Relaxed structures: BaTl2O4

A uniaxial stress strained BaTl2O4 along [001]. Positive strain is tensile. Indices refer to the conventional cell of the ordered crystal (Cmcm). The atoms and the rest of the lattice relaxed, so that the only stress is the imposed one.

BaTl2O4 (Cmcm), relaxed in r2SCAN (VASP):
{"group": "Cmcm", "cell": {"a": 3.537, "b": 11.41, "c": 10.949}, "sites": [["Ba", "4c", 0, 0.1063, 0.75], ["O", "4a", 0, 0, 0], ["O", "4c", 0, 0.4351, 0.75], ["O", "8f", 0, 0.2727, 0.107], ["Tl", "8f", 0, 0.3634, 0.5677]]}

BaTl2O4 (Cmcm), relaxed in PBEsol (GPAW):
{"group": "Cmcm", "cell": {"a": 3.522, "b": 11.346, "c": 10.891}, "sites": [["Ba", "4c", 0, 0.1067, 0.75], ["O", "4a", 0, 0, 0], ["O", "4c", 0, 0.4361, 0.75], ["O", "8f", 0, 0.2719, 0.1073], ["Tl", "8f", 0, 0.3634, 0.5677]]}

BaTl2O4 (Cmcm), +0.5% uniaxial strain along [001], relaxed in r2SCAN (VASP):
{"group": "Cmcm", "cell": {"a": 3.532, "b": 11.38, "c": 11.003}, "sites": [["Ba", "4c", 0, 0.1065, 0.75], ["O", "4a", 0, 0, 0], ["O", "4c", 0, 0.4347, 0.75], ["O", "8f", 0, 0.2727, 0.1066], ["Tl", "8f", 0, 0.3635, 0.5678]]}

BaTl2O4 (Cmcm), +0.5% uniaxial strain along [001], relaxed in PBEsol (GPAW):
{"group": "Cmcm", "cell": {"a": 3.518, "b": 11.315, "c": 10.945}, "sites": [["Ba", "4c", 0, 0.1069, 0.75], ["O", "4a", 0, 0, 0], ["O", "4c", 0, 0.4358, 0.75], ["O", "8f", 0, 0.272, 0.107], ["Tl", "8f", 0, 0.3635, 0.5679]]}

BaTl2O4 (Cmcm), +1% uniaxial strain along [001], relaxed in r2SCAN (VASP):
{"group": "Cmcm", "cell": {"a": 3.528, "b": 11.349, "c": 11.057}, "sites": [["Ba", "4c", 0, 0.1068, 0.75], ["O", "4a", 0, 0, 0], ["O", "4c", 0, 0.4344, 0.75], ["O", "8f", 0, 0.2728, 0.1063], ["Tl", "8f", 0, 0.3635, 0.568]]}

BaTl2O4 (Cmcm), +1% uniaxial strain along [001], relaxed in PBEsol (GPAW):
{"group": "Cmcm", "cell": {"a": 3.513, "b": 11.284, "c": 11.0}, "sites": [["Ba", "4c", 0, 0.1071, 0.75], ["O", "4a", 0, 0, 0], ["O", "4c", 0, 0.4354, 0.75], ["O", "8f", 0, 0.2721, 0.1066], ["Tl", "8f", 0, 0.3635, 0.568]]}

BaTl2O4 (Cmcm), +1.5% uniaxial strain along [001], relaxed in r2SCAN (VASP):
{"group": "Cmcm", "cell": {"a": 3.523, "b": 11.318, "c": 11.112}, "sites": [["Ba", "4c", 0, 0.107, 0.75], ["O", "4a", 0, 0, 0], ["O", "4c", 0, 0.4341, 0.75], ["O", "8f", 0, 0.2729, 0.106], ["Tl", "8f", 0, 0.3636, 0.5681]]}

BaTl2O4 (Cmcm), +1.5% uniaxial strain along [001], relaxed in PBEsol (GPAW):
{"group": "Cmcm", "cell": {"a": 3.509, "b": 11.253, "c": 11.054}, "sites": [["Ba", "4c", 0, 0.1074, 0.75], ["O", "4a", 0, 0, 0], ["O", "4c", 0, 0.435, 0.75], ["O", "8f", 0, 0.2721, 0.1063], ["Tl", "8f", 0, 0.3636, 0.5682]]}

BaTl2O4 (Cmcm), +1.5% uniaxial strain along [001], other dimensions held, relaxed in r2SCAN (VASP):
{"group": "Cmcm", "cell": {"a": 3.537, "b": 11.411, "c": 11.112}, "sites": [["Ba", "4c", 0, 0.1064, 0.75], ["O", "4a", 0, 0, 0], ["O", "4c", 0, 0.434, 0.75], ["O", "8f", 0, 0.2732, 0.1058], ["Tl", "8f", 0, 0.3633, 0.5681]]}

BaTl2O4 (Cmcm), +1.5% uniaxial strain along [001], other dimensions held, relaxed in PBEsol (GPAW):
{"group": "Cmcm", "cell": {"a": 3.522, "b": 11.346, "c": 11.054}, "sites": [["Ba", "4c", 0, 0.1067, 0.75], ["O", "4a", 0, 0, 0], ["O", "4c", 0, 0.4351, 0.75], ["O", "8f", 0, 0.2724, 0.1062], ["Tl", "8f", 0, 0.3633, 0.5681]]}
